Relaxed structures: ZrTe

Films of ZrTe with (11-20) faces were cut to different thicknesses. Each has the bulk's composition, and bare surfaces. The in-plane lattice was held at the bulk's, and all atoms relaxed.

The (11-20) surface of ZrTe (P63/mmc), 3.7 Å film, relaxed in PBEsol (VASP):
8
Lattice="7.8643 0 0 0 6.392 0 0 0 14.8404" pbc="T T F"
Te 5.898 1.598 5.997
Te 1.966 4.794 5.997
Zr 0 0 7.42
Zr 3.932 0 7.42
Zr 0 3.196 7.42
Zr 3.932 3.196 7.42
Te 1.966 1.598 8.843
Te 5.898 4.794 8.843

The (11-20) surface of ZrTe (P63/mmc), 5.5 Å film, relaxed in PBEsol (VASP):
12
Lattice="7.8643 0 0 0 6.392 0 0 0 16.6807" pbc="T T F"
Te 5.898 1.097 6.278
Te 1.966 5.295 6.278
Zr 0 3.196 6.835
Zr 3.932 3.196 6.835
Zr 0 0 8.34
Zr 3.932 0 8.34
Te 1.966 2.006 8.34
Te 5.898 4.386 8.34
Zr 0 3.196 9.846
Zr 3.932 3.196 9.846
Te 5.898 1.097 10.403
Te 1.966 5.295 10.403

The (11-20) surface of ZrTe (P63/mmc), 7.4 Å film, relaxed in PBEsol (VASP):
16
Lattice="7.8643 0 0 0 6.392 0 0 0 18.5211" pbc="T T F"
Te 5.898 1.178 6.228
Te 1.966 5.214 6.228
Zr 0 3.196 6.953
Zr 3.932 3.196 6.953
Zr 0 0 8.276
Zr 3.932 0 8.276
Te 1.966 2.055 8.469
Te 5.898 4.337 8.469
Te 5.898 1.141 10.052
Te 1.966 5.251 10.052
Zr 0 3.196 10.245
Zr 3.932 3.196 10.245
Zr 0 0 11.568
Zr 3.932 0 11.568
Te 1.966 2.018 12.293
Te 5.898 4.374 12.293
